Relaxed structures: In7P5As2

In In7P5As2, one In atom in 14 (site 2 of 4) was replaced by Zn or Pb. All runs used one cell of 28 atoms, in which the atoms and the lattice relaxed.

In7P5As2 (I-4m2), relaxed in r2SCAN+rVV10 (our DFT code):
{"group": "I-4m2", "cell": {"a": 4.204, "c": 41.529}, "sites": [["As", "4f", 0, 0.5, 0.6775], ["In", "2a", 0, 0, 0], ["In", "4e", 0, 0, 0.1401], ["In", "4e", 0, 0, 0.2851], ["In", "4e", 0, 0, 0.43], ["P", "2c", 0, 0.5, 0.25], ["P", "4f", 0, 0.5, 0.1051], ["P", "4f", 0, 0.5, 0.535]]}

In7P5As2 (I-4m2), relaxed in rev-vdW-DF2 (CP2K):
{"group": "I-4m2", "cell": {"a": 4.265, "c": 42.12}, "sites": [["As", "4f", 0, 0.5, 0.1773], ["In", "2b", 0, 0, 0.5], ["In", "4e", 0, 0, 0.0698], ["In", "4e", 0, 0, 0.2149], ["In", "4e", 0, 0, 0.3602], ["P", "2d", 0, 0.5, 0.75], ["P", "4f", 0, 0.5, 0.0349], ["P", "4f", 0, 0.5, 0.6048]]}

Zn substituting for In (site 2 of 4) in In7P5As2 (I-4m2), 1 in 14, relaxed in r2SCAN (our DFT code):
28
Lattice="4.1567 4.1904 0 -4.1571 4.1908 0 -2.0785 2.0954 20.9337" pbc="T T T"
P -2.078 4.194 1.433
P 2.078 4.187 1.433
In -4.157 4.191 2.911
In 0 4.191 2.914
P -0.001 2.094 4.39
P 0 6.287 4.39
In -2.079 2.095 5.876
In -2.079 6.286 5.874
As -2.071 4.191 7.447
As 2.071 4.19 7.447
In -4.157 4.191 9.027
In 0 4.191 9.056
P -4.157 6.272 10.509
P 0 6.3 10.509
In -2.079 2.095 12.022
In -2.079 6.286 12.022
As -1.955 4.191 13.588
As -2.202 8.381 13.588
In -4.157 4.191 15.092
Zn 0 4.191 15.164
P 0 6.2 16.432
P -4.157 6.372 16.432
In -2.079 2.095 17.926
In -2.079 6.286 17.926
P -2.086 4.191 19.411
P -2.072 8.381 19.411
In -4.157 4.191 20.895
In 0 4.191 20.881

Zn substituting for In (site 2 of 4) in In7P5As2 (I-4m2), 1 in 14, relaxed in PBEsol (our DFT code):
28
Lattice="4.1359 4.1723 0 -4.136 4.1724 0 -2.068 2.0862 20.8303" pbc="T T T"
P -2.067 4.176 1.422
P 2.067 4.169 1.422
In -4.136 4.172 2.894
In 0 4.172 2.897
P -0.001 2.085 4.364
P 0.001 6.26 4.364
In -2.068 2.086 5.844
In -2.068 6.259 5.842
As -2.059 4.173 7.411
As 2.058 4.172 7.411
In -4.136 4.172 8.985
In 0 4.172 9.02
P -4.136 6.243 10.462
P 0 6.275 10.462
In -2.068 2.086 11.967
In -2.068 6.259 11.967
As -1.933 4.172 13.529
As -2.203 8.345 13.529
In -4.136 4.172 15.014
Zn 0 4.172 15.098
P 0 6.171 16.347
P -4.136 6.346 16.347
In -2.068 2.086 17.836
In -2.068 6.259 17.837
P -2.075 4.172 19.311
P -2.061 8.345 19.311
In -4.136 4.172 20.79
In 0 4.172 20.775

Zn substituting for In (site 2 of 4) in In7P5As2 (I-4m2), 1 in 14, relaxed in r2SCAN+rVV10 (our DFT code):
28
Lattice="4.1396 4.1745 0 -4.1398 4.1748 0 -2.0699 2.0874 20.8589" pbc="T T T"
P -2.069 4.178 1.427
P 2.069 4.171 1.427
In -4.14 4.175 2.901
In 0 4.175 2.904
P -0.001 2.086 4.375
P 0.001 6.263 4.375
In -2.07 2.087 5.857
In -2.07 6.262 5.855
As -2.061 4.175 7.422
As 2.061 4.174 7.422
In -4.14 4.175 8.995
In 0 4.175 9.028
P -4.14 6.247 10.473
P 0 6.277 10.473
In -2.07 2.087 11.982
In -2.07 6.262 11.982
As -1.943 4.175 13.542
As -2.197 8.349 13.542
In -4.14 4.175 15.034
Zn 0 4.175 15.109
P 0 6.176 16.37
P -4.14 6.348 16.37
In -2.07 2.087 17.859
In -2.07 6.262 17.86
P -2.077 4.175 19.339
P -2.063 8.349 19.339
In -4.14 4.175 20.82
In 0 4.175 20.805

Zn substituting for In (site 2 of 4) in In7P5As2 (I-4m2), 1 in 14, relaxed in rev-vdW-DF2 (CP2K):
28
Lattice="4.1994 4.2329 0 -4.2 4.2336 0 -2.1 2.1168 21.1435" pbc="T T T"
P -2.1 4.238 1.446
P 2.099 4.229 1.446
In -4.2 4.234 2.936
In 0 4.233 2.939
P -0.001 2.115 4.428
P 0.001 6.351 4.428
In -2.1 2.117 5.927
In -2.1 6.35 5.924
As -2.091 4.234 7.52
As 2.09 4.232 7.52
In -4.2 4.234 9.118
In 0 4.233 9.153
P -4.2 6.335 10.615
P 0 6.365 10.615
In -2.1 2.117 12.139
In -2.1 6.35 12.139
As -1.973 4.233 13.727
As -2.227 8.467 13.727
In -4.2 4.234 15.254
Zn 0 4.233 15.313
P -0.001 6.258 16.6
P -4.2 6.442 16.6
In -2.1 2.117 18.11
In -2.1 6.35 18.11
P -2.109 4.233 19.608
P -2.092 8.467 19.608
In -4.2 4.234 21.109
In 0 4.233 21.09

Pb substituting for In (site 2 of 4) in In7P5As2 (I-4m2), 1 in 14, relaxed in r2SCAN (our DFT code):
28
Lattice="4.2405 4.2442 0 -4.2405 4.2441 0 -2.1202 2.1221 20.9904" pbc="T T T"
In -2.12 2.122 0.035
In -2.12 6.366 0.068
P -2.122 4.236 1.5
P 2.122 4.252 1.5
In -4.24 4.244 2.958
In 0 4.244 2.953
P 0.002 2.125 4.408
P -0.002 6.363 4.408
In -2.12 2.122 5.862
In -2.12 6.366 5.866
As -2.133 4.243 7.418
As 2.133 4.245 7.418
In 0 4.244 8.943
In -4.24 4.244 8.992
P 0 2.145 10.431
P 0 6.343 10.431
In -2.12 2.122 11.887
In -2.12 6.366 11.887
As -2.236 4.244 13.449
As -2.004 8.488 13.449
In -4.24 4.244 15.148
Pb 0 4.244 15.076
P -4.241 6.291 16.676
P 0 6.441 16.676
In -2.12 2.122 18.135
In -2.12 6.366 18.134
P -2.104 4.244 19.583
P -2.136 8.488 19.583

Pb substituting for In (site 2 of 4) in In7P5As2 (I-4m2), 1 in 14, relaxed in PBEsol (our DFT code):
28
Lattice="4.2224 4.2256 0 -4.2223 4.2255 0 -2.1111 2.1128 20.8842" pbc="T T T"
In -2.111 2.113 0.035
In -2.111 6.338 0.064
P -2.113 4.219 1.49
P 2.113 4.232 1.49
In -4.222 4.226 2.94
In 0 4.226 2.934
P 0.002 2.116 4.382
P -0.002 6.335 4.382
In -2.111 2.113 5.828
In -2.111 6.338 5.832
As -2.124 4.224 7.38
As 2.124 4.227 7.38
In 0 4.226 8.901
In -4.222 4.226 8.95
P 0 2.135 10.381
P 0 6.316 10.381
In -2.111 2.113 11.827
In -2.111 6.338 11.828
As -2.228 4.225 13.388
As -1.995 8.451 13.388
Pb 0 4.226 14.997
In -4.222 4.226 15.085
P -4.222 6.276 16.591
P 0 6.401 16.591
In -2.111 2.113 18.044
In -2.111 6.338 18.043
P -2.098 4.226 19.483
P -2.124 8.451 19.483

Pb substituting for In (site 2 of 4) in In7P5As2 (I-4m2), 1 in 14, relaxed in r2SCAN+rVV10 (our DFT code):
28
Lattice="4.2241 4.2277 0 -4.224 4.2276 0 -2.112 2.1138 20.9052" pbc="T T T"
In -2.112 2.114 0.033
In -2.112 6.341 0.069
P -2.114 4.219 1.494
P 2.114 4.236 1.494
In -4.224 4.228 2.947
In 0 4.228 2.94
P 0.002 2.117 4.391
P -0.002 6.338 4.391
In -2.112 2.114 5.838
In -2.112 6.341 5.843
As -2.127 4.226 7.388
As 2.127 4.229 7.388
In 0 4.228 8.904
In -4.224 4.228 8.96
P 0 2.139 10.389
P 0 6.317 10.389
In -2.112 2.114 11.839
In -2.112 6.341 11.84
As -2.23 4.227 13.394
As -1.994 8.455 13.394
Pb 0 4.228 15.011
In -4.224 4.228 15.09
P -4.224 6.269 16.607
P 0 6.413 16.607
In -2.112 2.114 18.061
In -2.112 6.341 18.06
P -2.096 4.228 19.503
P -2.128 8.455 19.503

Pb substituting for In (site 2 of 4) in In7P5As2 (I-4m2), 1 in 14, relaxed in rev-vdW-DF2 (CP2K):
28
Lattice="4.2863 4.2896 0 -4.2865 4.2899 0 -2.1433 2.1449 21.2136" pbc="T T T"
In -2.143 2.145 0.04
In -2.143 6.435 0.07
P -2.145 4.283 1.512
P 2.144 4.297 1.512
In -4.287 4.29 2.982
In 0 4.29 2.976
P 0.002 2.148 4.444
P -0.002 6.432 4.444
In -2.143 2.145 5.911
In -2.143 6.435 5.915
As -2.155 4.289 7.49
As 2.155 4.291 7.49
In 0 4.29 9.039
In -4.287 4.29 9.084
P 0 2.167 10.541
P 0 6.412 10.541
In -2.143 2.145 12.008
In -2.143 6.435 12.009
As -2.269 4.29 13.598
As -2.018 8.58 13.598
Pb 0 4.29 15.229
In -4.287 4.29 15.339
P -4.287 6.373 16.864
P 0 6.496 16.864
In -2.143 2.145 18.342
In -2.143 6.435 18.341
P -2.13 4.29 19.798
P -2.157 8.579 19.798
